Relaxed structures: GaAlO3

In GaAlO3, every Al atom was replaced by Sc, In or Lu. Each began in the structure of GaAlO3, and the atoms and the lattice relaxed within its symmetry.

GaAlO3 (R3), relaxed in PBEsol:
{"group": "R3", "cell": {"a": 4.907, "c": 13.826}, "sites": [["Al", "3a", 0, 0, 0.3083], ["Al", "3a", 0, 0, 0.9959], ["Ga", "3a", 0, 0, 0.5037], ["Ga", "3a", 0, 0, 0.7012], ["O", "9b", 0.0104, 0.6556, 0.2583], ["O", "9b", 0.0432, 0.3501, 0.072]]}

GaInO3 (R3), relaxed in PBEsol:
{"group": "R3", "cell": {"a": 5.346, "c": 14.023}, "sites": [["Ga", "3a", 0, 0, 0.4977], ["Ga", "3a", 0, 0, 0.6982], ["In", "3a", 0, 0, 0.0061], ["In", "3a", 0, 0, 0.2887], ["O", "9b", 0.0107, 0.3073, 0.4126], ["O", "9b", 0.0245, 0.7301, 0.5906]]}

GaScO3 (R3), held on the lattice of GaAlO3, relaxed in PBEsol:
{"group": "R3", "cell": {"a": 4.907, "c": 13.826}, "sites": [["Ga", "3a", 0, 0, 0.3017], ["Ga", "3a", 0, 0, 0.5006], ["O", "9b", 0.031, 0.364, 0.2533], ["O", "9b", 0.0547, 0.7024, 0.0789], ["Sc", "3a", 0, 0, 0.7087], ["Sc", "3a", 0, 0, 0.9925]]}
